Relaxed structures: TiIr2NbO8

In TiIr2NbO8 at 4 GPa, every Ir atom was replaced by Cr, Mo or Ta. Each began in the structure of TiIr2NbO8, and the atoms and the lattice relaxed at 4 GPa within its symmetry.

TiIr2NbO8 (Cmmm), at 4 GPa, relaxed in PBE (VASP):
{"group": "Cmmm", "cell": {"a": 6.513, "b": 6.525, "c": 6.233}, "sites": [["Ir", "4k", 0, 0, 0.2528], ["Nb", "2b", 0, 0.5, 0], ["O", "4g", 0.1935, 0, 0], ["O", "4h", 0.1972, 0, 0.5], ["O", "8n", 0, 0.3075, 0.2497], ["Ti", "2c", 0, 0.5, 0.5]]}

TiCr2NbO8 (Cmmm), at 4 GPa, spin-polarized, relaxed in PBE (VASP):
{"group": "Cmmm", "cell": {"a": 6.443, "b": 6.481, "c": 5.975}, "sites": [["Cr", "4k", 0, 0, 0.255], ["Nb", "2b", 0, 0.5, 0], ["O", "4g", 0.1916, 0, 0], ["O", "4h", 0.1933, 0, 0.5], ["O", "8n", 0, 0.3013, 0.2518], ["Ti", "2c", 0, 0.5, 0.5]]}

TiMo2NbO8 (Cmmm), at 4 GPa, relaxed in PBE (VASP):
{"group": "Cmmm", "cell": {"a": 6.723, "b": 6.866, "c": 5.784}, "sites": [["Mo", "4k", 0, 0, 0.28], ["Nb", "2b", 0, 0.5, 0], ["O", "4i", 0, 0.1979, 0], ["O", "4j", 0, 0.2213, 0.5], ["O", "8o", 0.2036, 0.5, 0.249], ["Ti", "2c", 0, 0.5, 0.5]]}

TiTa2NbO8 (Cmmm), at 4 GPa, relaxed in PBE (VASP):
{"group": "Cmmm", "cell": {"a": 6.81, "b": 6.873, "c": 5.922}, "sites": [["Nb", "2b", 0, 0.5, 0], ["O", "4i", 0, 0.204, 0], ["O", "4j", 0, 0.2068, 0.5], ["O", "8o", 0.2055, 0.5, 0.2495], ["Ta", "4k", 0, 0, 0.255], ["Ti", "2c", 0, 0.5, 0.5]]}
